Sn2Ge4STe5 (Cm)

The starting structure is that of GeTe (R3m), with 1/6 of the Te replaced by S and 1/3 of the Ge replaced by Sn in one ordered arrangement.

PBEsol: plane-wave DFT (VASP), gave the structure
HSE06@PBE: hybrid DFT (GPAW), at the PBEsol geometry
PET-MAD-S 1.6: machine-learned potential, relaxed for itself
r2SCAN: meta-GGA DFT (VASP), at the PBEsol geometry

Computing times, on virtual CPUs of a shared Intel Xeon server
Method | k-points | One run
PBEsol (VASP) | 8×4×8 | not given
r2SCAN (VASP) | 8×4×8 | not given
HSE06@PBE (GPAW) | 4×2×4 | 9.4 min on 4 CPUs
PET-MAD-S 1.6 | n/a | under 1 s on 1 CPU
One run is the wall time to compute the 12-atom cell from scratch, at fixed geometry with those k-points, plus any analysis of its bands, orbitals and charges, which differs between methods.

Spin-orbit coupling is left out of the properties listed below, though the crystal holds Te. The formation energy's elemental references include the S8 molecule.

data_Sn2Ge4STe5
_symmetry_space_group_name_H-M 'Cm'
_symmetry_Int_Tables_number 8
_cell_length_a 18.396
_cell_length_b 4.194
_cell_length_c 8.481
_cell_angle_alpha 90
_cell_angle_beta 102.61
_cell_angle_gamma 90
loop_
_atom_site_label
_atom_site_fract_x
_atom_site_fract_y
_atom_site_fract_z
S1 0.4951 0 0.7088
Ge1 0.0008 0 0.5199
Ge2 0.6658 0 0.3356
Ge3 0.663 0 0.8333
Ge4 0.3349 0 0.1571
Sn1 0.9985 0 0.9818
Sn2 0.3441 0 0.6578
Te1 0.1581 0 0.5646
Te2 0.1628 0 0.0674
Te3 0.8186 0 0.9043
Te4 0.8238 0 0.383
Te5 0.4926 0 0.2393

Method | Band gap (eV) | Formation energy (eV/atom) | Volume per atom (Å³)
PBEsol | 0.18 | −0.162 | 26.61
HSE06@PBE | 0.50 | n/a | n/a
PET-MAD-S 1.6 | n/a | −0.117 | 28.83
r2SCAN | 0.32 | n/a | n/a

The PBEsol gap is so narrow that the bands may be crossed or inverted.

At 0 K, PET-MAD-S 1.6 finds it unstable against strain.